Relaxed structures: TiMoAs2

In TiMoAs2, every Mo atom was replaced by Cr, W or Re. Each began in the structure of TiMoAs2, and the atoms and the lattice relaxed within its symmetry.

TiMoAs2 (Pmc21), relaxed in PBEsol (GPAW):
{"group": "Pmc2_1", "cell": {"a": 3.342, "b": 6.435, "c": 6.031}, "sites": [["As", "2a", 0, 0.3212, 0.6902], ["As", "2b", 0.5, 0.1849, 0.3037], ["Mo", "2b", 0.5, 0.438, 0.9874], ["Ti", "2a", 0, 0.066, 0.0007]]}

TiReAs2 (Pmc21), relaxed in r2SCAN (VASP):
{"group": "Pmc2_1", "cell": {"a": 3.405, "b": 6.358, "c": 6.0}, "sites": [["As", "2a", 0, 0.3249, 0.6925], ["As", "2b", 0.5, 0.1824, 0.3035], ["Re", "2b", 0.5, 0.436, 0.9822], ["Ti", "2a", 0, 0.0655, 0.0037]]}

TiCrAs2 (Pmc21), held on the lattice of TiMoAs2, relaxed in PBEsol (GPAW):
{"group": "Pmc2_1", "cell": {"a": 3.343, "b": 6.435, "c": 6.031}, "sites": [["As", "2a", 0, 0.3383, 0.7011], ["As", "2b", 0.5, 0.1974, 0.2958], ["Cr", "2b", 0.5, 0.442, 0.9886], ["Ti", "2a", 0, 0.0614, 0.9964]]}

TiCrAs2 (Pmc21), held on the lattice of TiMoAs2, relaxed in r2SCAN (VASP):
{"group": "Pmc2_1", "cell": {"a": 3.427, "b": 6.403, "c": 6.103}, "sites": [["As", "2a", 0, 0.3442, 0.7129], ["As", "2b", 0.5, 0.1889, 0.2841], ["Cr", "2b", 0.5, 0.4479, 0.9906], ["Ti", "2a", 0, 0.0548, 0.9943]]}
